Computed properties of PbAl2Si2O8 (P-3)

This crystal was derived from BaAl2Si2O8 (P-3) by replacing Ba by Pb.

Method
We optimised the atoms and lattice with plane-wave HSE06 in our DFT code, keeping the symmetry. For comparison we relaxed it with r2SCAN (our DFT code) and the machine-learned potential MACE-MPA-0.

Computing times, on virtual CPUs of a shared AMD EPYC server
Method | k-points | One run
HSE06 (our DFT code) | 6×6×4 | 46 s on 4 CPUs
r2SCAN (our DFT code) | 6×6×4 | 32 s on 1 CPU
r2SCAN+rVV10 (our DFT code) | 6×6×4 | 21 s on 1 CPU
MS0 (VASP) | 6×6×4 | not given
r2SCAN0 (VASP) | 3×3×2 | not given
HSE06+BSE (VASP) | 5×5×3 | not given
MACE-MPA-0 | n/a | under 1 s on 1 CPU
One run is the wall time to compute the 13-atom cell from scratch, at fixed geometry with those k-points, plus any analysis of its bands, orbitals and charges, which differs between methods. The time of a method with +BSE in its name includes its semilocal bands and screening, but not the run whose gap it borrows.

Spin-orbit coupling is left out of the properties listed below, though the crystal holds Pb.

Structure
data_PbAl2Si2O8
_symmetry_space_group_name_H-M 'P-3'
_symmetry_Int_Tables_number 147
_cell_length_a 5.224
_cell_length_b 5.224
_cell_length_c 7.662
_cell_angle_alpha 90
_cell_angle_beta 90
_cell_angle_gamma 120
loop_
_atom_site_label
_atom_site_fract_x
_atom_site_fract_y
_atom_site_fract_z
O1 0.6667 0.3333 0.4873
O2 0.5978 0.0124 0.204
Al1 0.3333 0.6667 0.2906
Si1 0.6667 0.3333 0.2806
Pb1 0 0 0

Properties
Property | HSE06 | r2SCAN | MACE-MPA-0
Band gap (eV) | 5.73 | 4.79 | n/a
Formation energy (eV/atom) | −2.770 | −2.896 | −2.843
Volume per atom (Å³) | 13.93 | 13.85 | 14.37
Bulk modulus (GPa) | n/a | n/a | 86
Harmonic-mean electron mass (m_e) | n/a | 0.638 | n/a
Shear modulus (GPa) | n/a | n/a | 37

Excitons were added by the Bethe-Salpeter equation (HSE06+BSE, in VASP), on PBEsol bands moved rigidly to the gap of HSE06. The equation's k-mesh and limited bands can put its refractive index 5% off, or 10% near the absorption edge. HSE06's gap is often 1 to 3 eV too narrow in a wide-gap crystal, and about 1 eV in a thin film, which puts the excitons too low by as much, and an index up to 15% too high. In HSE06+BSE, the mean refractive index at 589 nm is 1.84.

Experiment
The measured lattice constant a is 5.25 Å (Sorrell, 1962), while HSE06 gives 5.224 Å. The measured lattice constant c is 7.6 Å (Sorrell, 1962), while HSE06 gives 7.662 Å. The measured volume per atom is 13.95 Å³ (Sorrell, 1962), while HSE06 gives 13.93 Å³.

Stability
At 0 K, HSE06 finds no imaginary vibration at the zone centre.